Cubic Ta3Ni20B6 from first principles

The starting structure is Materials Project mp-1194177.

Method
VASP relaxed the atoms and the lattice in PBE, with PBE PAW potentials (B, Ni_pv, Ta_pv), a 520 eV cutoff, Gaussian smearing of 0.1 eV and 4×4×4 k-points along the computed cell's own vectors. The spins are collinear and spin–orbit coupling is left out, so no moment has an orbital part. An atom's moment is the part within a sphere round it, so the atoms' moments needn't add up to the cell's.

Computing times, on virtual CPUs of a shared Intel Xeon server
Method | k-points | Work | Runs | Total CPU time
PBE (VASP) | 4×4×4 | 1 cell of 29 atoms, relaxed | 2 | 57 min
A total includes any relaxation, mostly from another method's geometry, and further runs for band edges, spin states, other properties or references, whose cells and meshes can differ.

The PBE formation energy is against the pure elements, each relaxed by the same method, and has no fitted corrections. In a test on known compounds, such values lay typically 0.05 eV per atom from measured enthalpies, and over 0.18 in one case of ten. It doesn't show whether the crystal is stable against other compounds.

Results
Net spin moment of the 29-atom cell: PBE gives 0.00 μB
Formation energy: PBE gives −0.377 eV/atom
Volume: PBE gives 10.19 Å³ per atom

In PBE the state given has no atom with a moment of 0.1 μB or more, and no gap or one of under 0.1 eV. Its spins started with sizes of 1.5 μB on Ni. The crystal was relaxed from a start with parallel spins. No antiparallel start was tried, and one might keep its moments. The relaxation kept the symmetry of the atoms and their starting spins. Any distortions of under 0.02 Å were then averaged out.

Structure
The crystal is cubic (Fm-3m). Its 29-atom cell in fractional coordinates:
a, b, c = 7.477, 7.477, 7.477 Å; α, β, γ = 60°, 60°, 60°
B 0.7328 0.7328 0.2672
B 0.2672 0.7328 0.2672
B 0.7328 0.2672 0.2672
B 0.2672 0.2672 0.7328
B 0.7328 0.2672 0.7328
B 0.2672 0.7328 0.7328
Ni 0.6156 0.6156 0.1532
Ni 0.6156 0.1532 0.6156
Ni 0.1532 0.6156 0.6156
Ni 0.6156 0.6156 0.6156
Ni 0.3844 0.3844 0.8468
Ni 0.3844 0.8468 0.3844
Ni 0.8468 0.3844 0.3844
Ni 0.3844 0.3844 0.3844
Ni 0 0 0.3433
Ni 0.6567 0 0.3433
Ni 0 0.6567 0.3433
Ni 0.6567 0.3433 0
Ni 0 0.3433 0
Ni 0 0.3433 0.6567
Ni 0.3433 0.6567 0
Ni 0.3433 0 0.6567
Ni 0.3433 0 0
Ni 0 0 0.6567
Ni 0 0.6567 0
Ni 0.6567 0 0
Ta 0 0 0
Ta 0.75 0.75 0.75
Ta 0.25 0.25 0.25

Spin moments in μB, in the same order of atoms:
PBE: 0.00 0.00 0.00 0.00 0.00 0.00 0.00 0.00 0.00 0.00 0.00 0.00 0.00 0.00 0.00 0.00 0.00 0.00 0.00 0.00 0.00 0.00 0.00 0.00 0.00 0.00 0.00 0.00 0.00